Relaxed structures: Zr2N2O

Films of Zr2N2O with (100) faces were cut to different thicknesses. Each has the bulk's composition, and bare surfaces. Indices refer to the conventional cell of the ordered crystal (I4/mmm). The in-plane lattice was held at the bulk's, and all atoms relaxed.

Zr2N2O (I4/mmm), relaxed in r2SCAN+rVV10:
{"group": "I4/mmm", "cell": {"a": 4.004, "c": 11.046}, "sites": [["N", "4d", 0, 0.5, 0.25], ["O", "2a", 0, 0, 0], ["Zr", "4e", 0, 0, 0.1775]]}

The (100) surface of Zr2N2O (I4/mmm), 6.0 Å film, relaxed in HSE06:
15
Lattice="11.0171 0 0 0 3.9977 0 0 0 16.9907" pbc="T T F"
N 2.835 0 6.52
N 8.182 0 6.52
O 5.509 1.999 6.454
Zr 3.553 1.999 6.576
Zr 7.464 1.999 6.576
O 0 0 8.495
Zr 1.973 0 8.495
Zr 9.044 0 8.495
N 2.849 1.999 8.495
N 8.168 1.999 8.495
Zr 3.553 1.999 10.415
Zr 7.464 1.999 10.415
N 2.835 0 10.471
N 8.182 0 10.471
O 5.509 1.999 10.537

The (100) surface of Zr2N2O (I4/mmm), 6.0 Å film, relaxed in PBEsol:
15
Lattice="11.0074 0 0 0 3.9907 0 0 0 16.9907" pbc="T T F"
N 2.824 0 6.519
N 8.183 0 6.519
O 5.504 1.995 6.474
Zr 3.546 1.995 6.576
Zr 7.462 1.995 6.576
O 0 0 8.495
Zr 1.974 0 8.495
Zr 9.033 0 8.495
N 2.851 1.995 8.495
N 8.156 1.995 8.495
Zr 3.546 1.995 10.415
Zr 7.462 1.995 10.415
N 2.824 0 10.472
N 8.183 0 10.472
O 5.504 1.995 10.516

The (100) surface of Zr2N2O (I4/mmm), 6.0 Å film, relaxed in r2SCAN:
15
Lattice="11.0508 0 0 0 4.0132 0 0 0 16.9907" pbc="T T F"
N 2.84 0 6.51
N 8.211 0 6.51
O 5.525 2.007 6.46
Zr 3.561 2.007 6.568
Zr 7.49 2.007 6.568
O 0 0 8.495
Zr 1.98 0 8.495
Zr 9.071 0 8.495
N 2.858 2.007 8.495
N 8.193 2.007 8.495
Zr 3.561 2.007 10.423
Zr 7.49 2.007 10.423
N 2.84 0 10.481
N 8.211 0 10.481
O 5.525 2.007 10.531

The (100) surface of Zr2N2O (I4/mmm), 6.0 Å film, relaxed in r2SCAN+rVV10:
15
Lattice="11.0459 0 0 0 4.0045 0 0 0 16.9907" pbc="T T F"
N 2.835 0 6.509
N 8.211 0 6.509
O 5.523 2.002 6.47
Zr 3.56 2.002 6.569
Zr 7.486 2.002 6.569
O 0 0 8.495
Zr 1.978 0 8.495
Zr 9.068 0 8.495
N 2.857 2.002 8.495
N 8.189 2.002 8.495
Zr 3.56 2.002 10.422
Zr 7.486 2.002 10.422
N 2.835 0 10.481
N 8.211 0 10.481
O 5.523 2.002 10.521

The (100) surface of Zr2N2O (I4/mmm), 8.0 Å film, relaxed in HSE06:
20
Lattice="11.0171 0 0 0 3.9977 0 0 0 18.986" pbc="T T F"
N 2.838 0 6.509
N 8.179 0 6.509
O 5.509 1.999 6.527
Zr 3.555 1.999 6.607
Zr 7.463 1.999 6.607
O 0 0 8.389
Zr 1.959 0 8.423
Zr 9.058 0 8.423
N 2.803 1.999 8.498
N 8.214 1.999 8.498
N 2.706 0 10.489
N 8.311 0 10.489
Zr 3.549 1.999 10.563
O 5.509 1.999 10.597
Zr 7.468 1.999 10.563
Zr 1.954 0 12.379
Zr 9.063 0 12.379
O 0 0 12.459
N 2.67 1.999 12.478
N 8.347 1.999 12.478

The (100) surface of Zr2N2O (I4/mmm), 8.0 Å film, relaxed in PBEsol:
20
Lattice="11.0074 0 0 0 3.9907 0 0 0 18.986" pbc="T T F"
N 2.83 0 6.509
N 8.177 0 6.509
Zr 3.547 1.995 6.61
O 5.504 1.995 6.559
Zr 7.46 1.995 6.61
O 0 0 8.383
Zr 1.959 0 8.427
Zr 9.048 0 8.427
N 2.801 1.995 8.501
N 8.206 1.995 8.501
N 2.703 0 10.485
N 8.305 0 10.485
Zr 3.544 1.995 10.559
O 5.504 1.995 10.603
Zr 7.463 1.995 10.559
O 0 0 12.427
Zr 1.956 0 12.377
Zr 9.051 0 12.377
N 2.674 1.995 12.477
N 8.334 1.995 12.477

The (100) surface of Zr2N2O (I4/mmm), 8.0 Å film, relaxed in r2SCAN:
20
Lattice="11.0508 0 0 0 4.0132 0 0 0 18.986" pbc="T T F"
N 2.843 0 6.494
N 8.207 0 6.494
O 5.525 2.007 6.533
Zr 3.563 2.007 6.595
Zr 7.488 2.007 6.595
O 0 0 8.388
Zr 1.966 0 8.421
Zr 9.085 0 8.421
N 2.81 2.007 8.494
N 8.241 2.007 8.494
N 2.715 0 10.492
N 8.336 0 10.492
Zr 3.559 2.007 10.565
O 5.525 2.007 10.598
Zr 7.491 2.007 10.565
Zr 1.963 0 12.391
Zr 9.088 0 12.391
O 0 0 12.453
N 2.682 2.007 12.492
N 8.369 2.007 12.492

The (100) surface of Zr2N2O (I4/mmm), 8.0 Å film, relaxed in r2SCAN+rVV10:
20
Lattice="11.0459 0 0 0 4.0045 0 0 0 18.986" pbc="T T F"
N 2.839 0 6.496
N 8.207 0 6.496
O 5.523 2.002 6.546
Zr 3.561 2.002 6.598
Zr 7.485 2.002 6.598
O 0 0 8.398
Zr 1.964 0 8.424
Zr 9.082 0 8.424
N 2.809 2.002 8.496
N 8.237 2.002 8.496
N 2.714 0 10.49
N 8.332 0 10.49
Zr 3.559 2.002 10.562
O 5.523 2.002 10.588
Zr 7.487 2.002 10.562
O 0 0 12.44
Zr 1.962 0 12.388
Zr 9.084 0 12.388
N 2.684 2.002 12.49
N 8.362 2.002 12.49

The (100) surface of Zr2N2O (I4/mmm), 10.0 Å film, relaxed in r2SCAN+rVV10:
25
Lattice="11.0459 0 0 0 4.0045 0 0 0 20.9814" pbc="T T F"
N 2.837 0 6.494
N 8.209 0 6.494
O 5.523 2.002 6.539
Zr 3.558 2.002 6.585
Zr 7.488 2.002 6.585
O 0 0 8.436
Zr 1.966 0 8.442
Zr 9.08 0 8.442
N 2.802 2.002 8.483
N 8.244 2.002 8.483
N 2.754 0 10.491
N 8.292 0 10.491
Zr 3.568 2.002 10.491
O 5.523 2.002 10.491
Zr 7.478 2.002 10.491
O 0 0 12.546
Zr 1.966 0 12.539
Zr 9.08 0 12.539
N 2.802 2.002 12.499
N 8.244 2.002 12.499
Zr 3.558 2.002 14.397
O 5.523 2.002 14.443
Zr 7.488 2.002 14.397
N 2.837 0 14.487
N 8.209 0 14.487

The (100) surface of Zr2N2O (I4/mmm), 12.0 Å film, relaxed in HSE06:
30
Lattice="11.0171 0 0 0 3.9977 0 0 0 22.9767" pbc="T T F"
N 2.836 0 6.507
N 8.181 0 6.507
O 5.509 1.999 6.521
Zr 3.552 1.999 6.597
Zr 7.465 1.999 6.597
O 0 0 8.423
Zr 1.962 0 8.436
Zr 9.055 0 8.436
N 2.798 1.999 8.488
N 8.219 1.999 8.488
N 2.753 0 10.481
N 8.264 0 10.481
Zr 3.558 1.999 10.514
O 5.509 1.999 10.536
Zr 7.459 1.999 10.514
O 0 0 12.441
Zr 1.951 0 12.463
Zr 9.066 0 12.463
N 2.756 1.999 12.496
N 8.261 1.999 12.496
N 2.71 0 14.489
N 8.307 0 14.489
Zr 3.546 1.999 14.541
Zr 7.471 1.999 14.541
O 5.509 1.999 14.554
Zr 1.956 0 16.379
Zr 9.061 0 16.379
O 0 0 16.456
N 2.672 1.999 16.47
N 8.345 1.999 16.47

The (100) surface of Zr2N2O (I4/mmm), 12.0 Å film, relaxed in PBEsol:
30
Lattice="11.0074 0 0 0 3.9907 0 0 0 22.9767" pbc="T T F"
N 2.827 0 6.511
N 8.18 0 6.511
Zr 3.545 1.995 6.604
O 5.504 1.995 6.556
Zr 7.462 1.995 6.604
O 0 0 8.424
Zr 1.963 0 8.443
Zr 9.044 0 8.443
N 2.797 1.995 8.494
N 8.21 1.995 8.494
N 2.751 0 10.482
N 8.256 0 10.482
Zr 3.552 1.995 10.515
O 5.504 1.995 10.545
Zr 7.455 1.995 10.515
O 0 0 12.432
Zr 1.951 0 12.461
Zr 9.056 0 12.461
N 2.753 1.995 12.495
N 8.255 1.995 12.495
N 2.707 0 14.483
N 8.301 0 14.483
Zr 3.54 1.995 14.533
Zr 7.467 1.995 14.533
O 5.504 1.995 14.552
O 0 0 16.421
Zr 1.959 0 16.373
Zr 9.049 0 16.373
N 2.676 1.995 16.466
N 8.331 1.995 16.466

The (100) surface of Zr2N2O (I4/mmm), 12.0 Å film, relaxed in r2SCAN:
30
Lattice="11.0508 0 0 0 4.0132 0 0 0 22.9767" pbc="T T F"
N 2.841 0 6.485
N 8.21 0 6.485
O 5.525 2.007 6.52
Zr 3.56 2.007 6.578
Zr 7.491 2.007 6.578
O 0 0 8.416
Zr 1.97 0 8.426
Zr 9.081 0 8.426
N 2.806 2.007 8.477
N 8.244 2.007 8.477
N 2.762 0 10.477
N 8.289 0 10.477
Zr 3.567 2.007 10.51
O 5.525 2.007 10.535
Zr 7.483 2.007 10.51
O 0 0 12.442
Zr 1.958 0 12.467
Zr 9.093 0 12.467
N 2.763 2.007 12.5
N 8.288 2.007 12.5
N 2.719 0 14.5
N 8.332 0 14.5
Zr 3.556 2.007 14.551
O 5.525 2.007 14.56
Zr 7.495 2.007 14.551
Zr 1.965 0 16.399
Zr 9.086 0 16.399
O 0 0 16.457
N 2.684 2.007 16.492
N 8.367 2.007 16.492

The (100) surface of Zr2N2O (I4/mmm), 12.0 Å film, relaxed in r2SCAN+rVV10:
30
Lattice="11.0459 0 0 0 4.0045 0 0 0 22.9767" pbc="T T F"
N 2.836 0 6.49
N 8.209 0 6.49
O 5.523 2.002 6.539
Zr 3.559 2.002 6.585
Zr 7.487 2.002 6.585
O 0 0 8.433
Zr 1.968 0 8.434
Zr 9.078 0 8.434
N 2.805 2.002 8.483
N 8.241 2.002 8.483
N 2.761 0 10.479
N 8.285 0 10.479
Zr 3.567 2.002 10.511
O 5.523 2.002 10.538
Zr 7.479 2.002 10.511
O 0 0 12.439
Zr 1.956 0 12.465
Zr 9.09 0 12.465
N 2.762 2.002 12.498
N 8.284 2.002 12.498
N 2.718 0 14.494
N 8.328 0 14.494
Zr 3.555 2.002 14.543
O 5.523 2.002 14.544
Zr 7.491 2.002 14.543
O 0 0 16.437
Zr 1.964 0 16.392
Zr 9.082 0 16.392
N 2.687 2.002 16.486
N 8.359 2.002 16.486
